Relaxed structures: Fe4Co

Films of Fe4Co with (110) faces were cut to different thicknesses. Each has the bulk's composition, and bare surfaces. Indices refer to the conventional cell of the ordered crystal (I4/m). On the cubic axes of the simpler crystal in which Fe and Co aren't told apart, (110) is of the type {310}. The in-plane lattice was held at the bulk's, and all atoms relaxed.

Fe4Co (I4/m), spin-polarized, relaxed in PBE:
{"group": "I4/m", "cell": {"a": 6.373, "c": 2.848}, "sites": [["Co", "2a", 0, 0, 0], ["Fe", "8h", 0.0992, 0.2985, 0.5]]}

The (110) surface of Fe4Co (I4/m), 4.5 Å film, spin-polarized, relaxed in PBE:
5
Lattice="4.7262 0 0 -0.858 2.7155 0 0 0 16.5846" pbc="T T F"
Fe 0.811 0.256 6.56
Fe 2.13 2.166 7.366
Co -0.429 1.358 8.292
Fe 1.738 0.549 9.218
Fe 3.057 2.459 10.025

The (110) surface of Fe4Co (I4/m), 9.0 Å film, spin-polarized, relaxed in PBE:
10
Lattice="4.7262 0 0 -0.858 2.7155 0 0 0 21.0912" pbc="T T F"
Fe 0.778 0.246 6.579
Fe 2.143 2.171 7.359
Co 4.277 1.351 8.297
Fe 1.718 0.543 9.179
Fe 3.009 2.444 10.108
Fe 0.43 1.629 10.983
Fe 2.58 0.815 11.912
Co 0.02 0.006 12.795
Fe 1.296 1.903 13.732
Fe 3.519 1.112 14.512

The (110) surface of Fe4Co (I4/m), 13.5 Å film, spin-polarized, relaxed in PBE:
15
Lattice="4.7262 0 0 -0.858 2.7155 0 0 0 25.5978" pbc="T T F"
Fe 0.783 0.247 6.568
Fe 2.145 2.171 7.349
Co 4.281 1.353 8.289
Fe 1.716 0.542 9.18
Fe 3.009 2.444 10.093
Fe 0.426 1.628 10.998
Fe 2.589 0.818 11.904
Co 0 0 12.799
Fe 1.279 1.897 13.694
Fe 3.443 1.088 14.6
Fe 0.859 0.272 15.505
Fe 2.152 2.173 16.418
Co -0.413 1.363 17.309
Fe 1.723 0.544 18.249
Fe 3.085 2.468 19.03
